Relaxed structures: Cs2PdF6

In Cs2PdF6, every F atom was replaced by Cl or I. Each began in the structure of Cs2PdF6, and the atoms and the lattice relaxed within its symmetry.

Cs2PdF6 (Fm-3m), relaxed in r2SCAN (VASP):
{"group": "Fm-3m", "cell": {"a": 8.985}, "sites": [["Cs", "8c", 0.25, 0.25, 0.25], ["F", "24e", 0, 0, 0.2142], ["Pd", "4a", 0, 0, 0]]}

Cs2PdF6 (Fm-3m), relaxed in AM05 (SIESTA):
{"group": "Fm-3m", "cell": {"a": 8.918}, "sites": [["Cs", "8c", 0.25, 0.25, 0.25], ["F", "24e", 0, 0, 0.2159], ["Pd", "4a", 0, 0, 0]]}

Cs2PdCl6 (Fm-3m), relaxed in r2SCAN (VASP):
{"group": "Fm-3m", "cell": {"a": 10.304}, "sites": [["Cl", "24e", 0, 0, 0.2267], ["Cs", "8c", 0.25, 0.25, 0.25], ["Pd", "4a", 0, 0, 0]]}

Cs2PdCl6 (Fm-3m), relaxed in AM05 (SIESTA):
{"group": "Fm-3m", "cell": {"a": 10.157}, "sites": [["Cl", "24e", 0, 0, 0.2293], ["Cs", "8c", 0.25, 0.25, 0.25], ["Pd", "4a", 0, 0, 0]]}

Cs2PdI6 (Fm-3m), relaxed in r2SCAN (VASP):
{"group": "Fm-3m", "cell": {"a": 11.523}, "sites": [["Cs", "8c", 0.25, 0.25, 0.25], ["I", "24e", 0, 0, 0.2355], ["Pd", "4a", 0, 0, 0]]}

Cs2PdI6 (Fm-3m), relaxed in AM05 (SIESTA):
{"group": "Fm-3m", "cell": {"a": 11.227}, "sites": [["Cs", "8c", 0.25, 0.25, 0.25], ["I", "24e", 0, 0, 0.2411], ["Pd", "4a", 0, 0, 0]]}
